Relaxed structures: TiGeO4

Hydrostatic pressure was applied to TiGeO4. The atoms and the lattice relaxed at each pressure.

TiGeO4 (Cmmm), at 2.5 GPa, relaxed in PBEsol (VASP):
{"group": "Cmmm", "cell": {"a": 6.375, "b": 6.401, "c": 2.888}, "sites": [["Ge", "2a", 0, 0, 0], ["O", "4g", 0.1997, 0.5, 0], ["O", "4j", 0, 0.1913, 0.5], ["Ti", "2c", 0, 0.5, 0.5]]}

TiGeO4 (Cmmm), at 5 GPa, relaxed in PBEsol (VASP):
{"group": "Cmmm", "cell": {"a": 6.348, "b": 6.375, "c": 2.882}, "sites": [["Ge", "2a", 0, 0, 0], ["O", "4g", 0.2001, 0.5, 0], ["O", "4j", 0, 0.1916, 0.5], ["Ti", "2c", 0, 0.5, 0.5]]}

TiGeO4 (Cmmm), at 7.5 GPa, relaxed in PBEsol (VASP):
{"group": "Cmmm", "cell": {"a": 6.323, "b": 6.351, "c": 2.876}, "sites": [["Ge", "2a", 0, 0, 0], ["O", "4g", 0.2005, 0.5, 0], ["O", "4j", 0, 0.1919, 0.5], ["Ti", "2c", 0, 0.5, 0.5]]}
